Relaxed structures: Au4Cu2Zn3

Films of Au4Cu2Zn3 with (010) faces were cut to different thicknesses. Each has the bulk's composition, and bare surfaces. Indices refer to the conventional cell of the ordered crystal (C2/m). The in-plane lattice was held at the bulk's, and all atoms relaxed.

The (010) surface of Au4Cu2Zn3 (C2/m), 3.8 Å film, relaxed in r2SCAN:
18
Lattice="11.6593 -0.0728 0 -1.35 6.1474 0 0 0 14.8941" pbc="T T F"
Au 7.743 2.755 5.964
Au 2.566 3.32 5.964
Zn 5.155 3.037 6.29
Zn 8.341 0.258 6.402
Zn 1.968 5.817 6.402
Au 10.526 1.727 6.881
Au -0.217 4.348 6.881
Cu 1.421 1.27 7.093
Cu 8.888 4.805 7.093
Cu 3.734 1.767 7.801
Cu 6.576 4.307 7.801
Au 6.288 1.238 8.013
Au 4.021 4.837 8.013
Zn 8.473 2.707 8.492
Zn 1.836 3.368 8.492
Zn 0 0 8.604
Au 9.071 0.21 8.93
Au 1.238 5.865 8.93

The (010) surface of Au4Cu2Zn3 (C2/m), 3.8 Å film, relaxed in PBEsol:
18
Lattice="11.5476 -0.053 0 -1.3271 6.0712 0 0 0 14.8941" pbc="T T F"
Au 7.695 2.746 5.986
Au 2.526 3.272 5.986
Zn 5.11 3.009 6.253
Zn 8.228 0.233 6.388
Zn 1.992 5.785 6.388
Au 10.391 1.727 6.88
Au -0.17 4.291 6.88
Cu 1.385 1.224 7.068
Cu 8.835 4.794 7.068
Cu 3.725 1.785 7.826
Cu 6.496 4.233 7.826
Au 6.267 1.229 8.014
Au 3.954 4.79 8.014
Zn 8.429 2.723 8.506
Zn 1.791 3.295 8.506
Zn 0 0 8.641
Au 8.963 0.21 8.908
Au 1.257 5.809 8.908

The (010) surface of Au4Cu2Zn3 (C2/m), 5.7 Å film, relaxed in r2SCAN:
27
Lattice="11.6593 -0.0728 0 -1.35 6.1474 0 0 0 16.7881" pbc="T T F"
Au 7.772 2.451 6.474
Zn 5.155 3.037 6.487
Au 2.537 3.623 6.474
Zn 4.303 0.233 6.572
Au 10.82 1.617 6.558
Au -0.511 4.458 6.558
Zn 6.006 5.842 6.572
Cu 1.71 1.061 6.688
Cu 8.599 5.014 6.688
Zn 0 0 8.394
Au 8.959 0.569 8.394
Au 5.933 1.377 8.394
Cu 3.378 1.989 8.394
Zn 0.844 2.802 8.394
Zn 9.465 3.272 8.394
Cu 6.932 4.086 8.394
Au 4.376 4.698 8.394
Au 1.351 5.505 8.394
Cu 1.71 1.061 10.1
Cu 8.599 5.014 10.1
Zn 4.303 0.233 10.216
Au 10.82 1.617 10.23
Au -0.511 4.458 10.23
Zn 6.006 5.842 10.216
Au 7.772 2.451 10.314
Zn 5.155 3.037 10.301
Au 2.537 3.623 10.314

The (010) surface of Au4Cu2Zn3 (C2/m), 5.7 Å film, relaxed in PBEsol:
27
Lattice="11.5476 -0.053 0 -1.3271 6.0712 0 0 0 16.7881" pbc="T T F"
Zn 4.296 0.274 6.543
Au 7.758 2.424 6.478
Zn 5.11 3.009 6.484
Au 2.463 3.594 6.478
Zn 5.925 5.744 6.543
Au 10.654 1.611 6.561
Au -0.434 4.408 6.561
Cu 1.669 1.047 6.68
Cu 8.552 4.971 6.68
Zn 0 0 8.394
Au 8.825 0.532 8.394
Au 5.926 1.374 8.394
Cu 3.367 2.006 8.394
Zn 0.805 2.758 8.394
Zn 9.415 3.26 8.394
Cu 6.853 4.012 8.394
Au 4.294 4.644 8.394
Au 1.396 5.486 8.394
Cu 1.669 1.047 10.108
Cu 8.552 4.971 10.108
Zn 4.296 0.274 10.245
Au 10.654 1.611 10.227
Au -0.434 4.408 10.227
Zn 5.925 5.744 10.245
Au 7.758 2.424 10.31
Zn 5.11 3.009 10.304
Au 2.463 3.594 10.31

The (010) surface of Au4Cu2Zn3 (C2/m), 7.6 Å film, relaxed in r2SCAN:
36
Lattice="11.6593 -0.0728 0 -1.35 6.1474 0 0 0 18.6822" pbc="T T F"
Au 7.815 2.446 6.445
Au 2.494 3.628 6.445
Zn 5.155 3.037 6.482
Zn 4.245 0.185 6.585
Au 10.755 1.612 6.573
Au -0.446 4.463 6.573
Zn 6.065 5.89 6.585
Cu 1.68 1.027 6.676
Cu 8.629 5.047 6.676
Cu 3.388 1.99 8.336
Cu 6.921 4.084 8.336
Zn 0 0 8.417
Au 5.937 1.357 8.352
Zn 0.822 2.737 8.361
Zn 9.487 3.338 8.361
Au 4.373 4.717 8.352
Au 8.977 0.522 8.487
Au 1.332 5.553 8.487
Au 7.837 2.442 10.195
Au 2.473 3.632 10.195
Zn 4.332 0.301 10.322
Cu 1.767 1.047 10.346
Au 10.877 1.607 10.33
Zn 5.155 3.037 10.265
Au -0.568 4.468 10.33
Cu 8.543 5.028 10.346
Zn 5.977 5.774 10.322
Cu 3.475 2.01 12.007
Cu 6.835 4.065 12.007
Au 6.059 1.353 12.109
Zn 0.91 2.853 12.097
Zn 9.399 3.222 12.097
Au 4.25 4.722 12.109
Zn 0 0 12.2
Au 8.999 0.518 12.237
Au 1.311 5.556 12.237

The (010) surface of Au4Cu2Zn3 (C2/m), 7.6 Å film, relaxed in PBEsol:
36
Lattice="11.5476 -0.053 0 -1.3271 6.0712 0 0 0 18.6822" pbc="T T F"
Au 7.776 2.413 6.462
Zn 5.11 3.009 6.499
Au 2.445 3.605 6.462
Zn 4.272 0.242 6.555
Au 10.617 1.608 6.562
Au -0.397 4.411 6.562
Zn 5.949 5.776 6.555
Cu 1.667 1.026 6.667
Cu 8.553 4.992 6.667
Zn 0 0 8.388
Au 5.941 1.357 8.396
Cu 3.392 2.01 8.353
Zn 0.796 2.698 8.359
Zn 9.425 3.32 8.359
Cu 6.829 4.008 8.353
Au 4.28 4.661 8.396
Au 8.832 0.506 8.454
Au 1.388 5.512 8.454
Au 7.826 2.45 10.228
Au 2.395 3.568 10.228
Zn 4.314 0.311 10.323
Cu 1.718 0.999 10.329
Au 10.717 1.599 10.286
Zn 5.11 3.009 10.294
Au -0.497 4.42 10.286
Cu 8.502 5.019 10.329
Zn 5.906 5.707 10.323
Cu 3.443 1.983 12.015
Cu 6.777 4.035 12.015
Au 6.041 1.349 12.12
Zn 0.838 2.767 12.127
Zn 9.382 3.251 12.127
Au 4.18 4.67 12.12
Zn 0 0 12.184
Au 8.882 0.543 12.221
Au 1.338 5.475 12.221
